Relaxed structures: La4NiPt3Si4

Hydrostatic pressure was applied to La4NiPt3Si4. The atoms and the lattice relaxed at each pressure.

La4NiPt3Si4 (C2), relaxed in vdW-DF3-opt2 (Quantum ESPRESSO):
{"group": "C2", "cell": {"a": 5.982, "b": 14.435, "c": 5.982, "beta": 90.83}, "sites": [["La", "2a", 0, 0.002, 0], ["La", "2b", 0, 0.5009, 0.5], ["La", "4c", 0.2446, 0.7503, 0.7522], ["Ni", "2b", 0, 0.0873, 0.5], ["Pt", "2a", 0, 0.5897, 0], ["Pt", "4c", 0.2499, 0.3378, 0.7474], ["Si", "2a", 0, 0.4199, 0], ["Si", "2b", 0, 0.9266, 0.5], ["Si", "4c", 0.2373, 0.1671, 0.7385]]}

La4NiPt3Si4 (C2), relaxed in r2SCAN+rVV10+SOC (our DFT code):
{"group": "C2", "cell": {"a": 5.987, "b": 14.388, "c": 5.988, "beta": 90.65}, "sites": [["La", "2a", 0, 0.0011, 0], ["La", "2b", 0, 0.5018, 0.5], ["La", "4c", 0.245, 0.2504, 0.2521], ["Ni", "2a", 0, 0.5875, 0], ["Pt", "2b", 0, 0.0894, 0.5], ["Pt", "4c", 0.2495, 0.8381, 0.2477], ["Si", "2a", 0, 0.4258, 0], ["Si", "2b", 0, 0.9196, 0.5], ["Si", "4c", 0.2385, 0.6673, 0.2396]]}

La4NiPt3Si4 (C2), relaxed in HSE06 (our DFT code):
{"group": "C2", "cell": {"a": 5.99, "b": 14.472, "c": 5.99, "beta": 90.86}, "sites": [["La", "2a", 0, 0.0017, 0], ["La", "2b", 0, 0.5005, 0.5], ["La", "4c", 0.2451, 0.7501, 0.7519], ["Ni", "2b", 0, 0.0871, 0.5], ["Pt", "2a", 0, 0.5894, 0], ["Pt", "4c", 0.2493, 0.3383, 0.7476], ["Si", "2a", 0, 0.4203, 0], ["Si", "2b", 0, 0.9261, 0.5], ["Si", "4c", 0.2389, 0.1675, 0.7396]]}

La4NiPt3Si4 (C2), at 0.5 GPa, relaxed in r2SCAN (our DFT code):
{"group": "C2", "cell": {"a": 6.005, "b": 14.431, "c": 6.005, "beta": 90.79}, "sites": [["La", "2a", 0, 0.0017, 0], ["La", "2b", 0, 0.5005, 0.5], ["La", "4c", 0.2446, 0.7501, 0.752], ["Ni", "2b", 0, 0.0876, 0.5], ["Pt", "2a", 0, 0.5897, 0], ["Pt", "4c", 0.2495, 0.3382, 0.7477], ["Si", "2a", 0, 0.4199, 0], ["Si", "2b", 0, 0.9264, 0.5], ["Si", "4c", 0.2379, 0.1673, 0.7385]]}

La4NiPt3Si4 (C2), at 0.5 GPa, relaxed in PBEsol (our DFT code):
{"group": "C2", "cell": {"a": 5.941, "b": 14.302, "c": 5.941, "beta": 90.81}, "sites": [["La", "2a", 0, 0.0019, 0], ["La", "2b", 0, 0.5006, 0.5], ["La", "4c", 0.2449, 0.75, 0.7519], ["Ni", "2b", 0, 0.0875, 0.5], ["Pt", "2a", 0, 0.5898, 0], ["Pt", "4c", 0.25, 0.3381, 0.7476], ["Si", "2a", 0, 0.4199, 0], ["Si", "2b", 0, 0.9264, 0.5], ["Si", "4c", 0.2379, 0.1672, 0.7389]]}

La4NiPt3Si4 (C2), at 0.5 GPa, relaxed in r2SCAN+rVV10+SOC (our DFT code):
{"group": "C2", "cell": {"a": 5.978, "b": 14.374, "c": 5.978, "beta": 90.66}, "sites": [["La", "2a", 0, 0.0019, 0], ["La", "2b", 0, 0.5012, 0.5], ["La", "4c", 0.245, 0.7504, 0.7521], ["Ni", "2b", 0, 0.0875, 0.5], ["Pt", "2a", 0, 0.5894, 0], ["Pt", "4c", 0.2495, 0.3381, 0.7476], ["Si", "2a", 0, 0.4196, 0], ["Si", "2b", 0, 0.9258, 0.5], ["Si", "4c", 0.2384, 0.1672, 0.7395]]}

La4NiPt3Si4 (C2), at 0.5 GPa, relaxed in HSE06 (our DFT code):
{"group": "C2", "cell": {"a": 5.98, "b": 14.453, "c": 5.981, "beta": 90.95}, "sites": [["La", "2a", 0, 0.0006, 0], ["La", "2b", 0, 0.5018, 0.5], ["La", "4c", 0.2451, 0.2501, 0.252], ["Ni", "2a", 0, 0.587, 0], ["Pt", "2b", 0, 0.0894, 0.5], ["Pt", "4c", 0.2493, 0.8383, 0.2475], ["Si", "2a", 0, 0.4261, 0], ["Si", "2b", 0, 0.9202, 0.5], ["Si", "4c", 0.2388, 0.6676, 0.2395]]}

La4NiPt3Si4 (C2), at 1 GPa, relaxed in r2SCAN (our DFT code):
{"group": "C2", "cell": {"a": 5.994, "b": 14.416, "c": 5.995, "beta": 90.8}, "sites": [["La", "2a", 0, 0.0005, 0], ["La", "2b", 0, 0.5018, 0.5], ["La", "4c", 0.2446, 0.2501, 0.2521], ["Ni", "2a", 0, 0.5876, 0], ["Pt", "2b", 0, 0.0897, 0.5], ["Pt", "4c", 0.2495, 0.8381, 0.2476], ["Si", "2a", 0, 0.4265, 0], ["Si", "2b", 0, 0.9199, 0.5], ["Si", "4c", 0.2378, 0.6672, 0.2385]]}

La4NiPt3Si4 (C2), at 1 GPa, relaxed in PBEsol (our DFT code):
{"group": "C2", "cell": {"a": 5.931, "b": 14.288, "c": 5.931, "beta": 90.83}, "sites": [["La", "2a", 0, 0.0007, 0], ["La", "2b", 0, 0.502, 0.5], ["La", "4c", 0.2449, 0.2501, 0.252], ["Ni", "2a", 0, 0.5874, 0], ["Pt", "2b", 0, 0.0898, 0.5], ["Pt", "4c", 0.25, 0.838, 0.2475], ["Si", "2a", 0, 0.4265, 0], ["Si", "2b", 0, 0.9199, 0.5], ["Si", "4c", 0.2378, 0.6672, 0.2388]]}

La4NiPt3Si4 (C2), at 1 GPa, relaxed in r2SCAN+rVV10+SOC (our DFT code):
{"group": "C2", "cell": {"a": 5.968, "b": 14.359, "c": 5.969, "beta": 90.67}, "sites": [["La", "2a", 0, 0.0019, 0], ["La", "2b", 0, 0.5012, 0.5], ["La", "4c", 0.245, 0.7504, 0.7521], ["Ni", "2b", 0, 0.0874, 0.5], ["Pt", "2a", 0, 0.5894, 0], ["Pt", "4c", 0.2495, 0.338, 0.7476], ["Si", "2a", 0, 0.4196, 0], ["Si", "2b", 0, 0.9259, 0.5], ["Si", "4c", 0.2383, 0.1672, 0.7394]]}

La4NiPt3Si4 (C2), at 1 GPa, relaxed in HSE06 (our DFT code):
{"group": "C2", "cell": {"a": 5.97, "b": 14.438, "c": 5.971, "beta": 90.97}, "sites": [["La", "2a", 0, 0.0019, 0], ["La", "2b", 0, 0.5006, 0.5], ["La", "4c", 0.245, 0.7501, 0.752], ["Ni", "2b", 0, 0.0869, 0.5], ["Pt", "2a", 0, 0.5893, 0], ["Pt", "4c", 0.2493, 0.3383, 0.7475], ["Si", "2a", 0, 0.4202, 0], ["Si", "2b", 0, 0.9261, 0.5], ["Si", "4c", 0.2387, 0.1675, 0.7393]]}

La4NiPt3Si4 (C2), at 1.5 GPa, relaxed in r2SCAN (our DFT code):
{"group": "C2", "cell": {"a": 5.984, "b": 14.401, "c": 5.985, "beta": 90.81}, "sites": [["La", "2a", 0, 0.0006, 0], ["La", "2b", 0, 0.5018, 0.5], ["La", "4c", 0.2446, 0.2501, 0.2521], ["Ni", "2a", 0, 0.5875, 0], ["Pt", "2b", 0, 0.0897, 0.5], ["Pt", "4c", 0.2495, 0.8381, 0.2476], ["Si", "2a", 0, 0.4265, 0], ["Si", "2b", 0, 0.9199, 0.5], ["Si", "4c", 0.2377, 0.6672, 0.2384]]}

La4NiPt3Si4 (C2), at 1.5 GPa, relaxed in PBEsol (our DFT code):
{"group": "C2", "cell": {"a": 5.921, "b": 14.274, "c": 5.921, "beta": 90.84}, "sites": [["La", "2a", 0, 0.002, 0], ["La", "2b", 0, 0.5008, 0.5], ["La", "4c", 0.2448, 0.7501, 0.752], ["Ni", "2b", 0, 0.0874, 0.5], ["Pt", "2a", 0, 0.5898, 0], ["Pt", "4c", 0.25, 0.338, 0.7475], ["Si", "2a", 0, 0.4199, 0], ["Si", "2b", 0, 0.9265, 0.5], ["Si", "4c", 0.2377, 0.1672, 0.7388]]}

La4NiPt3Si4 (C2), at 1.5 GPa, relaxed in vdW-DF3-opt2 (Quantum ESPRESSO):
{"group": "C2", "cell": {"a": 5.952, "b": 14.389, "c": 5.951, "beta": 90.87}, "sites": [["La", "2a", 0, 0.0022, 0], ["La", "2b", 0, 0.5011, 0.5], ["La", "4c", 0.2445, 0.7503, 0.7523], ["Ni", "2b", 0, 0.0871, 0.5], ["Pt", "2a", 0, 0.5896, 0], ["Pt", "4c", 0.2499, 0.3377, 0.7472], ["Si", "2a", 0, 0.4199, 0], ["Si", "2b", 0, 0.9267, 0.5], ["Si", "4c", 0.237, 0.1671, 0.7384]]}

La4NiPt3Si4 (C2), at 1.5 GPa, relaxed in r2SCAN+rVV10+SOC (our DFT code):
{"group": "C2", "cell": {"a": 5.958, "b": 14.345, "c": 5.959, "beta": 90.68}, "sites": [["La", "2a", 0, 0.0013, 0], ["La", "2b", 0, 0.502, 0.5], ["La", "4c", 0.2449, 0.2504, 0.2521], ["Ni", "2a", 0, 0.5874, 0], ["Pt", "2b", 0, 0.0894, 0.5], ["Pt", "4c", 0.2495, 0.838, 0.2475], ["Si", "2a", 0, 0.4259, 0], ["Si", "2b", 0, 0.9196, 0.5], ["Si", "4c", 0.2382, 0.6672, 0.2394]]}

La4NiPt3Si4 (C2), at 1.5 GPa, relaxed in HSE06 (our DFT code):
{"group": "C2", "cell": {"a": 5.96, "b": 14.423, "c": 5.961, "beta": 90.99}, "sites": [["La", "2a", 0, 0.0007, 0], ["La", "2b", 0, 0.5019, 0.5], ["La", "4c", 0.2449, 0.2501, 0.2521], ["Ni", "2a", 0, 0.5868, 0], ["Pt", "2b", 0, 0.0893, 0.5], ["Pt", "4c", 0.2493, 0.8382, 0.2474], ["Si", "2a", 0, 0.4261, 0], ["Si", "2b", 0, 0.9202, 0.5], ["Si", "4c", 0.2386, 0.6675, 0.2392]]}
